Relaxed structures: CoAg

The outermost plane of Ag on both faces of a (11-20) film of CoAg was replaced by Al, Cu or Pd. The film has 12 atoms in its cell. They relaxed, at the in-plane lattice that an earlier step gave it.

A (11-20) film of CoAg, about 8 Å thick, spin-polarized, relaxed in PBEsol (VASP):
12
Lattice="4.4787 0 0 0 4.6165 0 0 0 19.6606" pbc="T T F"
Ag 2.239 0.839 6.294
Co 0 2.019 7.16
Ag 2.239 3.18 7.637
Co 0 4.491 7.98
Ag 2.239 0.903 9.095
Co 0 2.418 9.336
Co 0 0.109 10.325
Ag 2.239 3.212 10.566
Co 0 2.183 11.681
Ag 2.239 0.871 12.024
Co 0 4.328 12.501
Ag 2.239 3.147 13.366

A (11-20) film of CoAg, about 8 Å thick, with Al for the outermost Ag, spin-polarized, relaxed in PBEsol (VASP):
12
Lattice="4.4787 0 0 0 4.6165 0 0 0 20.0978" pbc="T T F"
Al 2.239 0.868 6.762
Co 0 1.963 7.288
Ag 2.239 3.205 7.807
Co 0 4.525 8.183
Ag 2.239 0.915 9.368
Co 0 2.373 9.533
Co 0 0.064 10.564
Ag 2.239 3.223 10.729
Co 0 2.217 11.915
Ag 2.239 0.897 12.291
Co 0 4.272 12.81
Al 2.239 3.176 13.336

A (11-20) film of CoAg, about 8 Å thick, with Cu for the outermost Ag, spin-polarized, relaxed in PBEsol (VASP):
12
Lattice="4.4787 0 0 0 4.6165 0 0 0 20.0978" pbc="T T F"
Cu 2.239 0.876 6.836
Co 0 1.975 7.345
Ag 2.239 3.195 7.799
Co 0 4.496 8.214
Ag 2.239 0.909 9.36
Co 0 2.398 9.517
Co 0 0.089 10.58
Ag 2.239 3.217 10.738
Co 0 2.188 11.884
Ag 2.239 0.887 12.299
Co 0 4.284 12.753
Cu 2.239 3.184 13.262

A (11-20) film of CoAg, about 8 Å thick, with Pd for the outermost Ag, spin-polarized, relaxed in PBEsol (VASP):
12
Lattice="4.4787 0 0 0 4.6165 0 0 0 20.0978" pbc="T T F"
Pd 2.239 0.877 6.642
Co 0 1.98 7.278
Ag 2.239 3.189 7.885
Co 0 4.529 8.236
Ag 2.239 0.895 9.343
Co 0 2.38 9.487
Co 0 0.072 10.611
Ag 2.239 3.203 10.755
Co 0 2.221 11.862
Ag 2.239 0.881 12.212
Co 0 4.288 12.82
Pd 2.239 3.185 13.455
